Relaxed structures: ZrTe2

In ZrTe2, every Zr atom was replaced by Ti or Hf. Each began in the structure of ZrTe2, and the atoms and the lattice relaxed within its symmetry.

ZrTe2 (P-3m1), relaxed in PBE+D3(BJ) (GPAW):
{"group": "P-3m1", "cell": {"a": 3.866, "c": 6.518}, "sites": [["Te", "2d", "1/3", "2/3", 0.2795], ["Zr", "1a", 0, 0, 0]]}

TiTe2 (P-3m1), held on the lattice of ZrTe2, relaxed in PBE+D3(BJ) (GPAW):
{"group": "P-3m1", "cell": {"a": 3.866, "c": 6.518}, "sites": [["Te", "2d", "1/3", "2/3", 0.2575], ["Ti", "1a", 0, 0, 0]]}
